Relaxed structures: InAuNiSn

One point defect at a time was put into InAuNiSn: In-on-Ni antisite (next to 2 Au, 3 In and 3 Sn); Sn vacancy (site 3 of 3); In interstitial. The perfect cell has 36 atoms. Its lattice was held, and the atoms relaxed.

InAuNiSn (P3m1), relaxed in r2SCAN:
{"group": "P3m1", "cell": {"a": 4.148, "c": 15.754}, "sites": [["Au", "1a", 0, 0, 0.1669], ["Au", "1a", 0, 0, 0.4995], ["Au", "1a", 0, 0, 0.8327], ["In", "1b", "1/3", "2/3", 0.4051], ["In", "1b", "1/3", "2/3", 0.7387], ["In", "1c", "2/3", "1/3", 0.2622], ["Ni", "1a", 0, 0, 0.3332], ["Ni", "1a", 0, 0, 0.6655], ["Ni", "1a", 0, 0, 0.9999], ["Sn", "1b", "1/3", "2/3", 0.0692], ["Sn", "1c", "2/3", "1/3", 0.5976], ["Sn", "1c", "2/3", "1/3", 0.9294]]}

InAuNiSn (P3m1), relaxed in PBEsol:
{"group": "P3m1", "cell": {"a": 4.126, "c": 15.642}, "sites": [["Au", "1a", 0, 0, 0.1672], ["Au", "1a", 0, 0, 0.5005], ["Au", "1a", 0, 0, 0.8332], ["In", "1b", "1/3", "2/3", 0.2608], ["In", "1b", "1/3", "2/3", 0.5948], ["In", "1c", "2/3", "1/3", 0.738], ["Ni", "1a", 0, 0, 0.0001], ["Ni", "1a", 0, 0, 0.3344], ["Ni", "1a", 0, 0, 0.6668], ["Sn", "1b", "1/3", "2/3", 0.9299], ["Sn", "1c", "2/3", "1/3", 0.0713], ["Sn", "1c", "2/3", "1/3", 0.4031]]}

A neutral In-on-Ni antisite (next to 2 Au, 3 In and 3 Sn) in InAuNiSn (P3m1), 36-atom cell, relaxed in r2SCAN:
{"group": "P31m", "cell": {"a": 7.185, "c": 15.754}, "sites": [["Au", "1a", 0, 0, 0.163], ["Au", "1a", 0, 0, 0.5056], ["Au", "1a", 0, 0, 0.8328], ["Au", "2b", "1/3", "2/3", 0.1608], ["Au", "2b", "1/3", "2/3", 0.5066], ["Au", "2b", "1/3", "2/3", 0.8326], ["In", "1a", 0, 0, 0.3336], ["In", "3c", 0, 0.3333, 0.5992], ["In", "3c", 0, 0.3652, 0.2544], ["In", "3c", 0, 0.6671, 0.7387], ["Ni", "1a", 0, 0, 0.6687], ["Ni", "1a", 0, 0, 0.9979], ["Ni", "2b", "1/3", "2/3", 0.3355], ["Ni", "2b", "1/3", "2/3", 0.6696], ["Ni", "2b", "1/3", "2/3", 0.9964], ["Sn", "3c", 0, 0.3328, 0.9283], ["Sn", "3c", 0, 0.6367, 0.411], ["Sn", "3c", 0, 0.667, 0.0668]]}

A neutral In-on-Ni antisite (next to 2 Au, 3 In and 3 Sn) in InAuNiSn (P3m1), 36-atom cell, relaxed in PBEsol:
{"group": "P31m", "cell": {"a": 7.147, "c": 15.642}, "sites": [["Au", "1a", 0, 0, 0.1673], ["Au", "1a", 0, 0, 0.4949], ["Au", "1a", 0, 0, 0.8373], ["Au", "2b", "1/3", "2/3", 0.1673], ["Au", "2b", "1/3", "2/3", 0.4934], ["Au", "2b", "1/3", "2/3", 0.839], ["In", "1a", 0, 0, 0.6667], ["In", "3c", 0, 0.333, 0.2611], ["In", "3c", 0, 0.6363, 0.7457], ["In", "3c", 0, 0.6671, 0.4009], ["Ni", "1a", 0, 0, 0.0023], ["Ni", "1a", 0, 0, 0.3313], ["Ni", "2b", "1/3", "2/3", 0.0035], ["Ni", "2b", "1/3", "2/3", 0.3304], ["Ni", "2b", "1/3", "2/3", 0.6646], ["Sn", "3c", 0, 0.333, 0.9325], ["Sn", "3c", 0, 0.3626, 0.5884], ["Sn", "3c", 0, 0.6671, 0.0726]]}

A neutral Sn vacancy (site 3 of 3) in InAuNiSn (P3m1), 36-atom cell, relaxed in r2SCAN:
{"group": "P31m", "cell": {"a": 7.185, "c": 15.754}, "sites": [["Au", "3c", 0, 0.6623, 0.1668], ["Au", "3c", 0, 0.6662, 0.5011], ["Au", "3c", 0, 0.6665, 0.8353], ["In", "1a", 0, 0, 0.2613], ["In", "1a", 0, 0, 0.5955], ["In", "2b", "1/3", "2/3", 0.2616], ["In", "2b", "1/3", "2/3", 0.597], ["In", "3c", 0, 0.3288, 0.7392], ["Ni", "3c", 0, 0.6563, 0.0012], ["Ni", "3c", 0, 0.6663, 0.668], ["Ni", "3c", 0, 0.6671, 0.3347], ["Sn", "2b", "1/3", "2/3", 0.9292], ["Sn", "3c", 0, 0.3213, 0.0655], ["Sn", "3c", 0, 0.334, 0.4011]]}

A neutral Sn vacancy (site 3 of 3) in InAuNiSn (P3m1), 36-atom cell, relaxed in PBEsol:
{"group": "P31m", "cell": {"a": 7.147, "c": 15.642}, "sites": [["Au", "3c", 0, 0.3317, 0.1646], ["Au", "3c", 0, 0.3336, 0.4989], ["Au", "3c", 0, 0.3382, 0.8334], ["In", "1a", 0, 0, 0.4044], ["In", "1a", 0, 0, 0.7399], ["In", "2b", "1/3", "2/3", 0.4032], ["In", "2b", "1/3", "2/3", 0.7388], ["In", "3c", 0, 0.6696, 0.2603], ["Ni", "3c", 0, 0.3326, 0.6656], ["Ni", "3c", 0, 0.3332, 0.3319], ["Ni", "3c", 0, 0.3442, 0.9991], ["Sn", "2b", "1/3", "2/3", 0.072], ["Sn", "3c", 0, 0.666, 0.598], ["Sn", "3c", 0, 0.6795, 0.9339]]}

A neutral In interstitial in InAuNiSn (P3m1), 36-atom cell, relaxed in r2SCAN:
37
Lattice="-6.2222 3.5924 0 -6.2222 -3.5924 0 0 0 15.7543" pbc="T T T"
Ni -8.373 -0.056 0.02
Ni -4.22 -0.041 0.022
Ni -0.086 -0.039 0.02
Sn -6.289 -1.236 1.11
Sn -2.149 -1.24 1.113
Sn -4.223 2.351 1.113
Au -8.356 -0.04 2.605
Au -4.206 -0.033 2.616
Au -0.065 -0.031 2.605
In -4.2 -2.424 4.065
In -6.273 1.167 4.065
In -2.128 1.167 4.075
Ni -8.344 -0.023 5.185
Ni -4.202 -0.031 5.207
Ni -6.266 3.562 5.185
Sn -6.268 -1.223 6.241
Sn -8.336 2.37 6.239
Sn -4.19 2.373 6.239
Au -8.341 -0.01 7.745
Au -6.253 3.559 7.745
Au -4.176 -0.016 7.76
In -8.139 -2.304 9.142
In -10.408 0.953 9.224
In -6.452 1.287 9.224
In -4.154 -0.004 10.433
Ni -8.319 -0.096 10.475
Ni -0.094 0.028 10.475
In -6.289 -1.236 11.727
In -10.502 -0.915 11.67
In -8.118 2.14 11.67
Ni -2.244 1.099 11.821
Au -8.359 -0.056 13.192
Au -4.245 -0.057 13.195
Au -0.08 -0.027 13.192
Sn -10.446 1.146 14.688
Sn -2.161 1.148 14.656
Sn -6.304 1.157 14.688

A neutral In interstitial in InAuNiSn (P3m1), 36-atom cell, relaxed in PBEsol:
37
Lattice="-6.1897 3.5736 0 -6.1897 -3.5736 0 0 0 15.6416" pbc="T T T"
Ni -8.327 -0.051 0.02
Ni -4.197 -0.041 0.023
Ni -0.081 -0.038 0.02
Sn -6.254 -1.228 1.113
Sn -8.325 2.34 1.118
Sn -4.199 2.342 1.118
Au -8.311 -0.041 2.586
Au -4.183 -0.033 2.595
Au -0.064 -0.03 2.585
In -4.179 -2.412 4.029
In -6.242 1.161 4.029
In -2.117 1.16 4.038
Ni -8.301 -0.023 5.147
Ni -6.234 3.543 5.147
Ni -4.181 -0.031 5.164
Sn -6.238 -1.219 6.207
Sn -2.106 -1.213 6.202
Sn -4.166 2.357 6.202
Au -8.3 0 7.691
Au -4.165 -0.021 7.703
Au -6.214 3.532 7.691
In -8.104 -2.296 9.056
In -10.357 0.957 9.165
In -6.412 1.272 9.165
Ni -8.28 -0.108 10.399
In -4.12 0.002 10.358
Ni -0.107 0.031 10.399
In -6.242 -1.221 11.639
In -10.458 -0.917 11.591
In -8.085 2.122 11.591
Ni -2.222 1.099 11.735
Au -8.315 -0.069 13.096
Au -4.213 -0.049 13.1
Au -0.09 -0.019 13.096
Sn -10.388 1.143 14.568
Sn -2.148 1.142 14.558
Sn -6.268 1.153 14.569
